Computed properties of Sr2TiRuO6 (Fm-3m)

Sr2TiRuO6 was built from SrTiO3 (Pm-3m) by replacing 50% of the Ti by Ru in an ordered pattern.

The geometry is from r2SCAN (our DFT code, 500 eV cutoff) under symmetry constraints. Values from PBEsol (our DFT code) and the machine-learned potential MACE-MPA-0 follow a separate relaxation.

Computing times, on virtual CPUs of a shared AMD EPYC server
Method | k-points | One run
r2SCAN (our DFT code) | 8×8×8 | 50 s on 1 CPU
r2SCAN (VASP) | 8×8×8 | not given
PBEsol (our DFT code) | 8×8×8 | 30 s on 1 CPU
SCAN (VASP) | 8×8×8 | not given
r2SCAN+SOC (VASP) | 8×8×8 | not given
TM (VASP) | 8×8×8 | not given
HSE06 (our DFT code) | 8×8×8 | 51 s on 12 CPUs
HSEsol (our DFT code) | 8×8×8 | 49 s on 12 CPUs
MACE-MPA-0 | n/a | under 1 s on 1 CPU
PBEsol+DMFT (w2dynamics) | 12×12×12 | not given
One run is the wall time to compute the 10-atom cell from scratch, at fixed geometry with those k-points, plus any analysis of its bands, orbitals and charges, which differs between methods. DMFT's k-points and times are for primitive cells, which can have fewer atoms, and one run covers its bands and all the iterations of its loop.

r2SCAN tends to overstate a metal's moments. Bulk Sr2TiRuO6 was computed with parallel spins. At its relaxed geometry under PBEsol, the lower of two antiparallel starts ends within 15 meV per magnetic atom, so the true order is left open. A review of the runs doubts the band gap from HSE06 (our DFT code) and HSEsol (our DFT code), as the run may have ended in a false, metastable or unconverged electronic or spin state.

The crystal is cubic (Fm-3m). Its primitive cell in POSCAR format:
Sr2TiRuO6
1.0
3.9155 0 3.9155
0 3.9155 3.9155
-3.9155 0 3.9155
O Ru Ti Sr
6 1 1 2
Direct
0.9986 0.5 0.0014
0.5014 0.5 0.4986
0.5014 0.9972 0.0014
0.9986 0.0028 0.4986
0.9986 0.5 0.4986
0.5014 0.5 0.0014
0.25 0.5 0.75
0.75 0.5 0.25
0 0 0
0.5 0 0.5

Property | Method and value
Formation energy (eV/atom) | r2SCAN gives −2.770, PBEsol gives −2.589, MACE-MPA-0 gives −2.617
Spin moment per atom (μB) | r2SCAN gives 0.20, PBEsol gives 0.19
Volume per atom (Å³) | r2SCAN gives 12.01, PBEsol gives 11.82, MACE-MPA-0 gives 12.50
Bulk modulus (GPa) | PBEsol gives 190, MACE-MPA-0 gives 161

It has no band gap in r2SCAN, and the states at the Fermi level are mainly Ru d and O p. It has none in HSE06 or HSEsol either. Dynamical mean-field theory (PBEsol+DMFT in w2dynamics; U = 4.8 eV and J = 0.62 eV on Ru d; a static U of 8 eV on O p) describes the paramagnet at 600 K. Such results depend on U and J, and some true Mott insulators stay metals. The paramagnet is a bad metal, in which d electrons of Ru scatter too strongly to form quasiparticles, so it has no mass enhancement. It has unscreened d moments of up to 1.5 μB.

At 0 K, r2SCAN finds it unstable, with imaginary vibration at the zone centre (down to 64i cm⁻¹).